Relaxed structures from a DFT study of interstitial Ru in GeO2 (P3121)

They can include metastable forms and reference structures, such as a clean host or a free molecule. Learned potentials proposed many of the starting structures, and made any amorphous part.

A periodic cell (Ge24O48Ru, charge +4, atomic moments summing to 1.9 μB), relaxed in r2SCAN:
73
Lattice="-4.9875 -8.6387 0 -9.9751 0 0 0 0 -11.3487" pbc="T T T"
Ge -13.595 -6.296 -11.33
Ge -1.197 -2.073 -11.343
Ge -6.093 -1.918 -11.243
O -4.27 -4.704 -10.941
O -1.761 -0.465 -10.859
O -9.134 -4.67 -10.785
O -7.07 -0.515 -10.798
O -8.849 -7.282 -9.964
O -13.917 -7.287 -9.881
O -11.34 -3.125 -9.948
O -6.187 -2.931 -9.814
Ge -2.933 -0.067 -9.63
Ge -5.114 -4.274 -9.464
Ge -10.247 -4.402 -9.42
Ge -7.99 -0.039 -9.379
O -6.258 -5.557 -9.01
O -3.936 -1.331 -8.984
O -11.325 -5.695 -8.915
O -9.238 -1.135 -8.49
O -6.875 -8.183 -8.134
O -4.045 -4.009 -8.068
O -11.875 -8.39 -8.037
O -9.241 -3.984 -7.991
Ge -11.214 -6.826 -7.574
Ge -6.35 -6.502 -7.586
Ge -3.471 -2.396 -7.639
Ge -8.624 -2.488 -7.358
O -1.732 -2.195 -7.352
Ge -0.824 -0.685 -7.112
O -9.546 -6.96 -7.03
O -6.933 -2.644 -7.03
O -4.895 -7.371 -6.897
O -12.149 -6.298 -6.156
O -7.147 -5.84 -6.192
O -4.274 -1.847 -6.159
O -9.481 -1.467 -6.046
Ge -8.819 -6.112 -5.674
Ge -5.946 -2.042 -5.677
Ge -3.806 -6.582 -5.648
O -1.679 -0.245 -5.347
O -4.405 -5.026 -5.168
O -9.449 -4.542 -5.186
O -6.517 -0.449 -5.148
O -13.901 -7.878 -4.362
O -8.872 -7.221 -4.282
O -6.272 -3.083 -4.296
Ru -10.219 -0.944 -4.217
Ge -7.885 -8.609 -3.957
O -11.04 -2.576 -3.99
Ge -5.301 -4.441 -3.748
Ge -10.292 -4.2 -3.666
Ge -7.435 -0.141 -3.705
O -3.845 -1.285 -3.33
O -6.333 -5.775 -3.242
O -11.391 -5.506 -3.24
O -8.546 -1.454 -3.144
O -6.421 -8.471 -2.809
O -4.239 -3.96 -2.433
O -11.614 -8.2 -2.308
O -9.185 -4.043 -2.303
Ge -6.015 -6.877 -1.908
Ge -3.692 -2.373 -1.911
Ge -11.082 -6.574 -1.846
Ge -8.536 -2.546 -1.668
O -9.389 -6.84 -1.462
O -4.336 -7.043 -1.436
O -2.016 -2.656 -1.436
O -6.855 -2.724 -1.282
O -6.869 -6.357 -0.468
O -4.467 -1.589 -0.51
O -11.895 -6.057 -0.379
O -9.485 -1.767 -0.422
Ge -8.572 -6.234 -0.028

A periodic cell (Ge24O48Ru, charge +3, atomic moments summing to 2.9 μB), relaxed in r2SCAN:
73
Lattice="-4.9875 -8.6387 0 -9.9751 0 0 0 0 -11.3487" pbc="T T T"
O -9.304 -4.7 -11.061
O -4.255 -4.702 -10.913
O -6.682 -0.337 -10.859
O -1.818 -0.34 -10.8
O -13.813 -7.278 -9.95
O -8.807 -7.168 -9.919
O -6.321 -3.039 -9.851
O -10.951 -2.783 -9.804
Ge -10.144 -4.414 -9.57
Ge -12.624 -8.46 -9.474
Ge -7.835 -8.536 -9.425
Ge -5.074 -4.392 -9.412
O -8.463 -1.369 -8.957
O -11.272 -5.521 -8.861
O -3.863 -1.221 -8.868
O -6.301 -5.482 -8.79
Ge -7.557 -2.865 -8.478
O -8.94 -3.938 -8.309
O -6.642 -8.251 -8.117
O -11.625 -8.193 -8.074
O -3.998 -3.899 -8.125
Ru -10.304 -1.767 -8.088
Ge -6.074 -6.68 -7.481
Ge -11.023 -6.643 -7.488
Ge -3.659 -2.293 -7.48
O -9.34 -6.91 -7.072
O -4.374 -6.901 -7.11
O -6.563 -2.821 -7.09
O -1.943 -2.42 -6.974
O -9.655 -1.47 -6.357
O -6.896 -6.081 -6.054
O -11.873 -6.004 -6.093
O -4.377 -1.7 -5.999
Ge -13.56 -6.256 -5.651
Ge -8.583 -6.28 -5.594
Ge -6.074 -1.982 -5.586
Ge -1.163 -1.841 -5.395
O -6.84 -0.447 -5.258
O -9.277 -4.707 -5.2
O -4.267 -4.701 -5.19
O -1.861 -0.307 -4.999
O -13.809 -7.349 -4.29
O -8.912 -7.309 -4.193
O -11.328 -3.051 -4.169
O -6.332 -3.047 -4.219
Ge -10.268 -4.423 -3.77
Ge -5.284 -4.401 -3.777
Ge -7.793 -0.052 -3.815
Ge -7.901 -8.622 -3.604
O -8.838 -1.415 -3.384
O -11.341 -5.722 -3.276
O -6.336 -5.731 -3.308
O -3.886 -1.377 -3.154
O -11.765 -8.383 -2.398
O -4.284 -4.065 -2.352
O -9.259 -4.027 -2.378
O -6.826 -8.321 -2.238
Ge -11.117 -6.816 -1.912
Ge -6.116 -6.746 -1.887
Ge -8.669 -2.435 -1.946
Ge -3.67 -2.514 -1.822
O -9.439 -7.094 -1.427
O -4.438 -7.017 -1.435
O -7.028 -2.712 -1.332
O -2.022 -2.787 -1.231
O -9.47 -1.642 -0.569
O -11.895 -6.137 -0.462
O -6.914 -6.026 -0.477
O -4.469 -1.875 -0.365
Ge -13.598 -6.281 -0.075
Ge -8.605 -6.289 -0.107
Ge -1.153 -1.841 -0.051
Ge -6.173 -1.915 -0.047

A periodic cell (Ge24O48Ru, charge +2), relaxed in r2SCAN:
73
Lattice="-4.9875 -8.6387 0 -9.9751 0 0 0 0 -11.3487" pbc="T T T"
Ge -3.77 -6.339 -11.314
Ge -11.039 -1.898 -11.294
Ge -8.564 -6.235 -11.238
O -6.719 -0.385 -10.942
O -1.803 -0.354 -10.921
O -9.377 -4.671 -10.807
O -4.246 -4.724 -10.843
O -6.287 -3.011 -9.97
O -13.863 -7.434 -9.949
O -8.833 -7.366 -9.947
O -11.235 -2.871 -9.833
Ge -7.722 -0.056 -9.51
Ge -2.76 -0.052 -9.46
Ge -5.256 -4.331 -9.433
Ge -10.297 -4.256 -9.291
O -6.307 -5.675 -8.987
O -8.699 -1.435 -9.022
O -3.8 -1.383 -8.994
O -11.321 -5.625 -8.916
O -11.71 -8.301 -8.116
O -6.701 -8.325 -8.092
O -4.214 -3.996 -8.05
O -9.148 -4.002 -8.001
Ge -11.099 -6.753 -7.56
Ge -6.079 -6.752 -7.598
Ge -8.49 -2.418 -7.573
Ge -3.566 -2.427 -7.585
O -9.415 -7.017 -7.122
O -4.393 -6.949 -7.124
O -6.826 -2.722 -7.101
O -1.875 -2.657 -7.137
O -6.899 -6.127 -6.164
O -9.344 -1.707 -6.19
O -4.342 -1.724 -6.161
O -11.877 -6.068 -6.119
Ge -11.037 -1.921 -5.755
Ge -8.568 -6.402 -5.707
Ge -3.615 -6.23 -5.716
Ge -6.017 -1.999 -5.709
O -6.72 -0.417 -5.344
O -9.172 -4.811 -5.21
O -4.252 -4.681 -5.194
O -1.681 -0.371 -5.2
O -11.262 -3.005 -4.364
O -8.83 -7.445 -4.297
O -13.731 -7.291 -4.296
O -6.253 -2.972 -4.252
Ge -7.783 -0.082 -4
Ge -10.238 -4.34 -3.932
Ge -5.261 -4.351 -3.78
Ge -2.744 -0.105 -3.816
O -8.827 -1.358 -3.401
O -6.34 -5.669 -3.321
O -3.664 -1.516 -3.314
O -11.389 -5.457 -3.068
O -11.677 -8.476 -2.577
O -9.268 -3.867 -2.452
O -6.853 -8.294 -2.347
O -4.243 -4.075 -2.349
Ge -11.25 -6.941 -1.955
Ge -6.17 -6.733 -1.929
Ge -3.568 -2.526 -1.876
Ge -8.552 -2.298 -1.943
O -4.508 -7.009 -1.415
O -9.584 -6.514 -1.382
O -6.918 -2.655 -1.428
Ru -10.666 -4.69 -1.181
O -1.899 -2.838 -1.246
O -12.033 -6.232 -0.495
O -6.955 -5.989 -0.505
O -4.396 -1.724 -0.538
O -9.408 -1.633 -0.546
Ge -6.068 -1.97 -0.025

A periodic cell (Ge24O48Ru, charge +2), relaxed in r2SCAN:
73
Lattice="-4.9875 -8.6387 0 -9.9751 0 0 0 0 -11.3487" pbc="T T T"
Ge -8.48 -6.145 -11.196
O -6.762 -0.461 -10.987
O -1.783 -0.358 -10.933
O -4.373 -4.725 -10.818
O -8.891 -4.499 -10.759
Ru -10.809 -7.227 -10.394
O -14.127 -7.504 -10.054
O -11.175 -2.909 -9.991
O -6.291 -2.954 -9.874
O -8.697 -7.333 -9.83
Ge -7.894 -0.025 -9.621
Ge -5.304 -4.317 -9.358
Ge -9.997 -4.072 -9.438
Ge -2.67 -0.11 -9.433
O -10.905 -5.575 -9.089
O -3.762 -1.399 -8.967
O -6.365 -5.658 -8.931
O -8.722 -1.371 -8.914
O -11.599 -7.957 -8.531
O -6.652 -8.357 -8.046
O -4.209 -4.003 -8.012
O -9.163 -3.871 -7.915
Ge -6.134 -6.75 -7.549
Ge -11.048 -6.545 -7.548
Ge -3.554 -2.434 -7.541
Ge -8.478 -2.319 -7.436
O -4.429 -6.922 -7.128
O -6.79 -2.553 -7.055
O -1.857 -2.649 -7.11
O -9.453 -6.966 -6.99
O -11.977 -5.873 -6.242
O -6.939 -6.07 -6.134
O -4.31 -1.692 -6.123
O -9.366 -1.596 -6.102
Ge -3.665 -6.205 -5.712
Ge -11.057 -1.905 -5.703
Ge -8.6 -6.268 -5.592
Ge -5.979 -1.907 -5.617
O -6.686 -0.328 -5.257
O -4.298 -4.658 -5.188
O -1.783 -0.356 -5.237
O -9.263 -4.705 -5.136
O -13.745 -7.289 -4.323
O -11.268 -2.927 -4.275
O -8.829 -7.334 -4.2
O -6.283 -2.945 -4.228
Ge -12.713 -8.637 -3.864
Ge -5.29 -4.325 -3.764
Ge -2.831 -0.101 -3.846
Ge -10.249 -4.249 -3.745
O -6.402 -5.639 -3.367
O -3.855 -1.432 -3.331
O -8.723 -1.341 -3.324
O -11.367 -5.519 -3.202
O -11.684 -8.246 -2.464
O -6.847 -8.356 -2.412
O -4.261 -4.033 -2.353
O -9.242 -3.943 -2.333
Ge -6.205 -6.776 -2.042
Ge -11.258 -6.657 -1.894
Ge -3.594 -2.46 -1.916
Ge -8.541 -2.381 -1.911
O -4.52 -6.944 -1.556
O -6.892 -2.745 -1.414
O -1.907 -2.679 -1.446
O -9.772 -6.896 -0.891
O -6.905 -6.098 -0.558
O -4.388 -1.768 -0.487
O -9.375 -1.636 -0.53
O -12.17 -6.297 -0.352
Ge -11.064 -1.893 -0.096
Ge -3.956 -6.327 -0.019
Ge -6.052 -2.067 -0.026

A periodic cell (Ge24O48Ru, charge +1, atomic moments summing to 0.9 μB), relaxed in r2SCAN:
73
Lattice="-4.9875 -8.6387 0 -9.9751 0 0 0 0 -11.3487" pbc="T T T"
Ge -8.558 -6.226 -11.292
Ge -3.72 -6.122 -11.31
Ge -1.21 -1.948 -11.308
O -11.26 -8.109 -11.033
O -9.158 -4.624 -10.793
O -4.399 -4.571 -10.839
O -1.723 -0.346 -10.838
Ru -7.857 -2.16 -10.714
O -13.725 -7.279 -9.962
O -8.7 -7.249 -9.867
O -11.216 -2.971 -9.883
Ge -12.513 -8.544 -9.688
O -6.583 -3.018 -9.572
Ge -7.702 -8.619 -9.401
Ge -10.212 -4.332 -9.378
Ge -5.362 -4.262 -9.385
O -6.218 -5.747 -8.964
O -8.649 -1.361 -8.955
O -3.731 -1.357 -8.991
O -11.242 -5.678 -8.95
O -11.668 -8.326 -8.145
O -6.665 -8.333 -8.008
O -9.166 -3.99 -8.005
O -4.271 -3.942 -8.032
Ge -11.038 -6.783 -7.575
Ge -3.57 -2.4 -7.568
Ge -6.02 -6.762 -7.54
Ge -8.473 -2.437 -7.523
O -9.368 -7.061 -7.099
O -1.903 -2.705 -7.089
O -4.356 -7.005 -7.024
O -6.851 -2.704 -6.918
O -6.871 -6.063 -6.157
O -9.361 -1.753 -6.161
O -4.351 -1.674 -6.154
O -11.836 -6.103 -6.142
Ge -8.539 -6.367 -5.702
Ge -11.03 -2.05 -5.684
Ge -13.515 -6.288 -5.643
Ge -5.985 -1.96 -5.585
O -9.243 -4.83 -5.206
O -1.61 -0.463 -5.16
O -4.178 -4.723 -5.147
O -6.59 -0.375 -5.067
O -8.712 -7.406 -4.288
O -11.273 -3.148 -4.304
O -13.677 -7.309 -4.191
O -6.202 -2.99 -4.159
Ge -10.341 -4.576 -3.861
Ge -5.216 -4.403 -3.754
Ge -2.681 -0.095 -3.815
Ge -7.697 -0.035 -3.759
O -3.722 -1.46 -3.416
O -8.832 -1.333 -3.383
O -11.291 -5.94 -3.282
O -6.272 -5.735 -3.315
O -6.742 -8.349 -2.351
O -9.356 -4.107 -2.438
O -4.259 -4.023 -2.316
O -11.733 -8.427 -2.176
Ge -8.731 -2.53 -2.118
Ge -6.115 -6.77 -1.889
Ge -3.665 -2.416 -1.938
Ge -11.156 -6.704 -1.667
O -7.111 -2.632 -1.353
O -4.454 -6.973 -1.337
O -9.441 -6.862 -1.34
O -2.026 -2.644 -1.339
O -4.581 -1.485 -0.741
Ge -6.262 -1.005 -0.654
O -12.091 -5.684 -0.589
O -9.481 -1.81 -0.593
O -6.92 -5.997 -0.517

A periodic cell (Ge24O48Ru, charge +2), relaxed in r2SCAN:
73
Lattice="-4.9875 -8.6387 0 -9.9751 0 0 0 0 -11.3487" pbc="T T T"
Ge -6.114 -1.936 -11.322
O -9.153 -4.691 -10.859
O -4.3 -4.717 -10.852
O -1.877 -0.366 -10.936
O -6.56 -0.319 -10.828
O -13.789 -7.299 -9.985
O -11.196 -2.872 -9.965
O -8.729 -7.256 -9.864
O -6.354 -3.068 -9.79
Ge -10.287 -4.36 -9.576
Ge -12.597 -8.47 -9.494
Ge -2.777 -0.028 -9.461
Ge -5.128 -4.438 -9.346
O -8.482 -1.35 -9.112
O -11.306 -5.599 -8.912
O -3.84 -1.288 -8.856
O -6.335 -5.585 -8.778
Ge -7.675 -2.801 -8.458
O -6.522 -8.412 -8.171
O -9.265 -3.626 -8.236
Ru -10.334 -1.793 -8.167
O -4.068 -3.944 -8.053
O -11.655 -8.213 -8.046
Ge -6.061 -6.81 -7.489
Ge -11.051 -6.653 -7.488
Ge -3.597 -2.346 -7.455
O -9.361 -6.86 -7.077
O -4.354 -6.909 -7.117
O -6.724 -2.874 -7.037
O -1.899 -2.489 -6.959
O -9.52 -1.397 -6.327
O -6.899 -6.206 -6.075
O -11.891 -5.975 -6.107
O -4.436 -1.73 -6.049
Ge -13.574 -6.246 -5.654
Ge -8.589 -6.297 -5.581
Ge -6.121 -1.984 -5.606
Ge -10.976 -1.806 -5.47
O -9.188 -4.7 -5.157
O -4.303 -4.699 -5.197
O -6.774 -0.406 -5.228
O -1.905 -0.353 -5.066
O -13.783 -7.313 -4.269
O -8.928 -7.334 -4.194
O -11.244 -2.985 -4.192
O -6.361 -3.036 -4.22
Ge -5.312 -4.388 -3.782
Ge -10.211 -4.343 -3.76
Ge -7.755 -0.012 -3.806
Ge -2.906 -0.022 -3.664
O -6.357 -5.722 -3.311
O -11.284 -5.649 -3.27
O -8.768 -1.376 -3.332
O -3.952 -1.346 -3.152
O -11.744 -8.297 -2.387
O -4.317 -4.051 -2.357
O -6.835 -8.316 -2.289
O -9.21 -3.991 -2.342
Ge -11.095 -6.734 -1.9
Ge -6.141 -6.75 -1.897
Ge -3.673 -2.501 -1.856
Ge -8.61 -2.404 -1.908
O -9.439 -7.006 -1.352
O -4.454 -6.989 -1.444
O -1.98 -2.726 -1.415
O -6.974 -2.685 -1.287
O -11.922 -6.042 -0.477
O -6.897 -6.029 -0.465
O -9.451 -1.651 -0.54
O -4.414 -1.938 -0.33
Ge -3.642 -6.263 -0.075
Ge -1.163 -1.875 -0.12
Ge -8.567 -6.297 -0.003

A periodic cell (Ge24O48Ru, charge +4, atomic moments summing to 1.9 μB), relaxed in r2SCAN:
73
Lattice="-4.9875 -8.6387 0 -9.9751 0 0 0 0 -11.3487" pbc="T T T"
Ge -8.695 -6.176 -11.328
O -4.348 -4.596 -11.021
O -2.11 -0.365 -10.961
O -9.287 -4.561 -10.95
O -6.481 -0.26 -10.619
O -4.163 -7.172 -9.979
O -6.157 -2.757 -10.04
O -11.342 -2.824 -9.94
O -8.901 -7.142 -9.842
Ge -7.891 -8.525 -9.472
Ge -5.228 -4.181 -9.549
Ge -10.207 -4.094 -9.516
O -11.212 -5.405 -8.89
O -6.305 -5.444 -8.912
Ru -6.229 -1.17 -8.934
O -4.037 -1.179 -8.83
O -8.315 -1.098 -8.825
Ge -13.389 -7.934 -8.65
O -6.654 -8.226 -8.227
O -4.108 -3.937 -8.181
O -9.05 -3.825 -8.181
O -11.675 -7.953 -8.095
Ge -6.118 -6.645 -7.657
Ge -10.802 -6.449 -7.56
Ge -3.454 -2.429 -7.601
Ge -8.368 -2.399 -7.458
O -6.599 -2.21 -7.29
O -4.306 -7.103 -7.236
O -1.74 -2.558 -7.245
O -9.19 -6.926 -7.114
O -4.094 -1.651 -6.151
O -6.733 -6.149 -6.093
O -11.765 -6.02 -6.137
O -9.262 -1.738 -6.117
Ge -13.385 -6.441 -5.655
Ge -10.963 -2.067 -5.706
Ge -8.421 -6.376 -5.598
O -4.264 -4.98 -5.265
O -9.146 -4.845 -5.139
O -1.566 -0.507 -5.134
Ge -5.293 -1.823 -4.926
O -6.406 -0.48 -4.832
O -11.315 -3.235 -4.429
O -6.162 -3.233 -4.378
O -13.643 -7.563 -4.34
O -8.766 -7.553 -4.338
Ge -5.299 -4.696 -3.856
Ge -10.307 -4.554 -3.833
Ge -2.697 -0.201 -3.837
Ge -7.721 -0.255 -3.673
O -3.91 -1.577 -3.546
O -6.422 -5.939 -3.355
O -11.333 -5.93 -3.346
O -8.884 -1.501 -3.334
O -4.27 -4.236 -2.479
O -6.888 -8.516 -2.306
O -9.434 -4.133 -2.35
O -11.786 -8.52 -2.073
Ge -3.751 -2.639 -2.004
Ge -6.274 -6.911 -1.863
Ge -8.872 -2.542 -1.886
Ge -11.168 -6.778 -1.809
O -2.099 -2.725 -1.459
O -4.567 -7.066 -1.433
O -7.16 -2.619 -1.416
O -9.516 -7.021 -1.304
O -4.587 -1.599 -0.866
Ge -6.294 -1.297 -0.688
O -9.65 -1.659 -0.578
O -12.06 -6.094 -0.464
O -7.013 -6.09 -0.491
Ge -3.799 -6.209 -0.105
Ge -1.351 -1.878 -0.091

A periodic cell (Ge24O48Ru, charge +4, atomic moments summing to 3.8 μB), relaxed in r2SCAN:
73
Lattice="-4.9875 -8.6387 0 -9.9751 0 0 0 0 -11.3487" pbc="T T T"
Ge -8.688 -6.199 -11.335
O -9.304 -4.596 -10.95
O -4.32 -4.581 -11.023
O -1.923 -0.329 -10.972
O -6.543 -0.276 -10.704
O -6.008 -2.75 -10.058
O -8.845 -7.194 -9.867
O -4.168 -7.031 -9.894
O -11.372 -2.883 -9.941
Ge -7.751 -8.516 -9.499
Ge -10.23 -4.152 -9.51
Ge -5.141 -4.223 -9.511
Ru -6.231 -1.22 -9.044
O -11.244 -5.483 -8.939
O -3.815 -1.184 -8.856
O -6.328 -5.348 -8.845
O -8.864 -1.075 -8.764
Ge -13.588 -7.994 -8.595
O -6.549 -8.154 -8.241
O -11.827 -8.044 -8.154
O -9.081 -3.859 -8.187
O -4.045 -3.924 -8.151
Ge -10.903 -6.553 -7.615
Ge -6.147 -6.566 -7.602
Ge -3.352 -2.408 -7.611
Ge -8.511 -2.356 -7.509
O -6.731 -2.194 -7.44
O -4.361 -7.044 -7.176
O -1.664 -2.587 -7.178
O -9.282 -6.993 -7.141
O -11.788 -6.088 -6.157
O -4.126 -1.643 -6.213
O -6.84 -6.11 -6.069
O -9.212 -1.843 -5.99
Ge -13.406 -6.437 -5.629
Ge -8.539 -6.374 -5.64
Ge -10.934 -2.062 -5.629
O -4.261 -4.969 -5.226
O -9.245 -4.843 -5.173
O -1.562 -0.478 -5.15
Ge -5.24 -1.812 -4.915
O -6.395 -0.495 -4.867
O -6.135 -3.204 -4.359
O -13.662 -7.593 -4.343
O -8.799 -7.537 -4.344
O -11.342 -3.191 -4.335
Ge -5.288 -4.667 -3.815
Ge -10.324 -4.532 -3.81
Ge -2.682 -0.144 -3.849
Ge -7.722 -0.288 -3.723
O -3.867 -1.553 -3.564
O -11.36 -5.905 -3.343
O -6.389 -5.926 -3.32
O -8.877 -1.511 -3.297
O -4.242 -4.198 -2.456
O -9.379 -4.165 -2.356
O -6.883 -8.492 -2.312
O -11.761 -8.509 -2.134
Ge -3.695 -2.602 -2.01
Ge -8.813 -2.581 -1.871
Ge -6.244 -6.907 -1.835
Ge -11.163 -6.765 -1.822
O -2.051 -2.708 -1.451
O -4.54 -7.073 -1.399
O -7.091 -2.626 -1.429
O -9.515 -7.038 -1.316
O -4.545 -1.54 -0.897
Ge -6.259 -1.223 -0.815
O -12.036 -6.108 -0.456
O -7.004 -6.08 -0.482
O -9.571 -1.736 -0.532
Ge -3.769 -6.208 -0.077
Ge -1.282 -1.904 -0.067

A periodic cell (Ge24O48Ru, charge +1, atomic moments summing to 0.9 μB), relaxed in r2SCAN:
73
Lattice="-4.9875 -8.6387 0 -9.9751 0 0 0 0 -11.3487" pbc="T T T"
Ge -13.533 -6.411 -11.327
Ge -8.583 -6.232 -11.33
Ge -5.996 -1.963 -11.328
O -1.801 -0.35 -10.965
O -4.059 -4.796 -10.818
O -9.356 -4.716 -10.822
O -6.604 -0.415 -10.781
O -13.789 -7.503 -9.955
O -11.284 -2.858 -9.955
O -8.652 -7.223 -9.864
O -6.061 -3.047 -9.902
Ge -10.495 -4.432 -9.51
Ge -2.724 -0.019 -9.501
Ge -5.006 -4.407 -9.406
Ge -7.697 -0.13 -9.419
O -8.588 -1.623 -9.063
O -11.466 -5.795 -9.003
O -6.107 -5.693 -8.905
O -3.84 -1.227 -8.892
Ge -7.801 -3.362 -8.437
O -6.458 -8.419 -8.207
Ru -10.421 -1.82 -8.138
O -11.746 -8.363 -7.983
O -4.004 -3.919 -8.041
O -9.855 -3.672 -7.991
Ge -11.169 -6.767 -7.525
Ge -5.998 -6.807 -7.531
Ge -3.7 -2.278 -7.471
O -9.454 -6.876 -7.13
O -6.802 -2.774 -7.067
O -4.332 -6.936 -7.034
O -2.001 -2.308 -6.933
O -9.589 -1.365 -6.356
O -6.958 -6.173 -6.202
O -11.893 -6 -6.11
O -4.503 -1.631 -6.067
Ge -8.642 -6.276 -5.676
Ge -6.21 -1.936 -5.666
Ge -3.593 -6.215 -5.598
Ge -1.039 -1.742 -5.436
O -9.19 -4.673 -5.193
O -4.295 -4.654 -5.191
O -6.81 -0.345 -5.214
O -1.826 -0.235 -5.012
O -8.929 -7.266 -4.235
O -13.77 -7.249 -4.185
O -11.237 -2.97 -4.2
O -6.349 -2.95 -4.213
Ge -12.739 -8.616 -3.775
Ge -10.177 -4.319 -3.771
Ge -5.304 -4.296 -3.78
Ge -7.87 -8.546 -3.648
O -6.31 -5.657 -3.291
O -8.775 -1.336 -3.302
O -11.248 -5.618 -3.249
O -3.856 -1.308 -3.225
O -11.694 -8.293 -2.385
O -9.149 -3.967 -2.373
O -4.267 -3.984 -2.381
O -6.84 -8.205 -2.258
Ge -11.043 -6.732 -1.897
Ge -8.534 -2.39 -1.901
Ge -3.59 -2.439 -1.906
Ge -6.117 -6.653 -1.846
O -1.905 -2.707 -1.45
O -9.378 -6.985 -1.367
O -4.454 -6.99 -1.377
O -6.882 -2.644 -1.341
O -11.865 -6.132 -0.453
O -6.924 -5.894 -0.458
O -9.398 -1.682 -0.523
O -4.318 -1.778 -0.435
Ge -1.112 -1.892 -0.116

A periodic cell (Ge24O48Ru, charge +6, atomic moments summing to 1.9 μB), relaxed in r2SCAN:
73
Lattice="-4.9875 -8.6387 0 -9.9751 0 0 0 0 -11.3487" pbc="T T T"
Ge -8.693 -6.185 -11.34
O -9.3 -4.571 -10.972
O -4.333 -4.577 -11.015
O -2.209 -0.409 -10.959
O -6.345 -0.348 -10.639
O -4.111 -7.087 -9.973
O -11.369 -2.846 -9.919
O -6.114 -2.818 -9.88
O -8.96 -7.147 -9.849
Ge -7.946 -8.522 -9.476
Ge -5.142 -4.355 -9.484
Ge -10.235 -4.13 -9.542
Ru -6.239 -1.255 -9.008
O -6.315 -5.501 -8.868
O -11.229 -5.431 -8.876
O -8.321 -1.095 -8.908
O -4.148 -1.167 -8.784
Ge -13.39 -7.913 -8.66
O -6.693 -8.277 -8.237
O -11.632 -8.029 -8.208
O -9.026 -3.831 -8.237
O -4.108 -3.939 -8.12
Ge -6.156 -6.723 -7.602
Ge -10.762 -6.508 -7.592
Ge -8.476 -2.37 -7.508
Ge -3.463 -2.419 -7.545
O -6.636 -2.135 -7.389
O -4.316 -7.153 -7.244
O -1.745 -2.511 -7.235
O -9.152 -6.944 -7.118
O -11.753 -6.164 -6.174
O -6.737 -6.172 -6.054
O -9.273 -1.666 -6.145
O -4.148 -1.633 -6.141
Ge -13.384 -6.447 -5.658
Ge -10.981 -1.997 -5.691
Ge -8.44 -6.365 -5.574
O -4.247 -4.978 -5.275
O -9.157 -4.811 -5.18
O -1.593 -0.44 -5.14
O -6.432 -0.513 -4.867
Ge -5.252 -1.808 -4.829
O -11.301 -3.165 -4.416
O -13.685 -7.562 -4.346
O -8.802 -7.528 -4.304
O -6.13 -3.225 -4.325
Ge -5.279 -4.714 -3.852
Ge -10.275 -4.48 -3.847
Ge -2.692 -0.146 -3.807
Ge -7.76 -0.262 -3.733
O -3.893 -1.548 -3.507
O -11.331 -5.852 -3.387
O -6.421 -5.936 -3.34
O -8.868 -1.522 -3.309
O -4.242 -4.263 -2.469
O -6.88 -8.508 -2.276
O -9.408 -4.119 -2.341
O -11.757 -8.456 -2.145
Ge -3.714 -2.669 -2.006
Ge -11.128 -6.683 -1.863
Ge -6.262 -6.901 -1.847
Ge -8.888 -2.524 -1.831
O -4.545 -7.06 -1.445
O -2.077 -2.758 -1.44
O -9.51 -7.044 -1.316
O -7.187 -2.555 -1.277
O -4.586 -1.644 -0.857
Ge -6.248 -1.14 -0.924
O -12.018 -6.107 -0.465
O -9.675 -1.633 -0.536
O -6.995 -6.115 -0.446
Ge -3.763 -6.188 -0.151
Ge -1.374 -1.888 -0.064
